Relaxed structures: IrGe4

In IrGe4, one Ir atom in 6 was replaced by Ti or Zn. All runs used one cell of 30 atoms, in which the atoms and the lattice relaxed.

Ti substituting for Ir in IrGe4 (P3121), 1 in 6, relaxed in r2SCAN:
{"group": "C2", "cell": {"a": 10.707, "b": 6.301, "c": 15.897, "beta": 90.22}, "sites": [["Ge", "4c", 0.0009, 0.3856, 0.2452], ["Ge", "4c", 0.0025, 0.931, 0.2456], ["Ge", "4c", 0.0278, 0.0283, 0.4122], ["Ge", "4c", 0.0371, 0.0389, 0.9182], ["Ge", "4c", 0.1076, 0.6321, 0.8599], ["Ge", "4c", 0.1117, 0.6156, 0.3547], ["Ge", "4c", 0.1286, 0.3504, 0.5311], ["Ge", "4c", 0.1303, 0.3545, 0.024], ["Ge", "4c", 0.1927, 0.8117, 0.0825], ["Ge", "4c", 0.206, 0.8047, 0.5915], ["Ge", "4c", 0.2391, 0.0155, 0.3011], ["Ge", "4c", 0.2428, 0.0244, 0.8111], ["Ir", "2a", 0, 0.6866, 0], ["Ir", "4c", 0.1593, 0.1578, 0.6726], ["Ir", "4c", 0.16, 0.1631, 0.162], ["Ti", "2b", 0, 0.6862, 0.5]]}

Ti substituting for Ir in IrGe4 (P3121), 1 in 6, relaxed in PBEsol:
{"group": "C2", "cell": {"a": 10.61, "b": 6.255, "c": 15.881, "beta": 90.45}, "sites": [["Ge", "4c", 0.0025, 0.3815, 0.2462], ["Ge", "4c", 0.0038, 0.92, 0.246], ["Ge", "4c", 0.0389, 0.0388, 0.4135], ["Ge", "4c", 0.0418, 0.0414, 0.9182], ["Ge", "4c", 0.1074, 0.6277, 0.8608], ["Ge", "4c", 0.1128, 0.6179, 0.3565], ["Ge", "4c", 0.1289, 0.3548, 0.5321], ["Ge", "4c", 0.1318, 0.3552, 0.0249], ["Ge", "4c", 0.1916, 0.8114, 0.0831], ["Ge", "4c", 0.2022, 0.8069, 0.5912], ["Ge", "4c", 0.2435, 0.0154, 0.3002], ["Ge", "4c", 0.2438, 0.023, 0.8094], ["Ir", "2a", 0, 0.6871, 0], ["Ir", "4c", 0.1557, 0.1551, 0.6718], ["Ir", "4c", 0.1592, 0.1606, 0.1622], ["Ti", "2b", 0, 0.6931, 0.5]]}

Zn substituting for Ir in IrGe4 (P3121), 1 in 6, relaxed in r2SCAN:
{"group": "C2", "cell": {"a": 10.823, "b": 6.246, "c": 15.738, "beta": 90.19}, "sites": [["Ge", "4c", 0.0009, 0.3802, 0.7462], ["Ge", "4c", 0.0012, 0.9205, 0.7458], ["Ge", "4c", 0.0388, 0.0411, 0.418], ["Ge", "4c", 0.0418, 0.0476, 0.9146], ["Ge", "4c", 0.1088, 0.6299, 0.3593], ["Ge", "4c", 0.1131, 0.6336, 0.8499], ["Ge", "4c", 0.1318, 0.3495, 0.5234], ["Ge", "4c", 0.1371, 0.3387, 0.0237], ["Ge", "4c", 0.1907, 0.81, 0.5823], ["Ge", "4c", 0.1964, 0.8102, 0.0898], ["Ge", "4c", 0.2407, 0.0237, 0.3104], ["Ge", "4c", 0.2426, 0.0191, 0.8038], ["Ir", "2b", 0, 0.6827, 0.5], ["Ir", "4c", 0.1548, 0.1588, 0.1677], ["Ir", "4c", 0.1596, 0.1584, 0.6645], ["Zn", "2a", 0, 0.675, 0]]}

Zn substituting for Ir in IrGe4 (P3121), 1 in 6, relaxed in PBEsol:
{"group": "C2", "cell": {"a": 10.775, "b": 6.206, "c": 15.688, "beta": 90.13}, "sites": [["Ge", "4c", 0.0005, 0.3771, 0.7463], ["Ge", "4c", 0.0013, 0.9122, 0.7466], ["Ge", "4c", 0.0422, 0.0443, 0.4178], ["Ge", "4c", 0.0457, 0.0556, 0.9146], ["Ge", "4c", 0.1099, 0.6265, 0.3603], ["Ge", "4c", 0.1132, 0.6284, 0.8523], ["Ge", "4c", 0.1333, 0.3518, 0.5245], ["Ge", "4c", 0.1408, 0.3444, 0.0252], ["Ge", "4c", 0.1893, 0.8107, 0.5823], ["Ge", "4c", 0.193, 0.8096, 0.0895], ["Ge", "4c", 0.2425, 0.0239, 0.3092], ["Ge", "4c", 0.2443, 0.0195, 0.803], ["Ir", "2b", 0, 0.6837, 0.5], ["Ir", "4c", 0.1545, 0.1577, 0.1676], ["Ir", "4c", 0.1586, 0.1574, 0.6646], ["Zn", "2a", 0, 0.6777, 0]]}
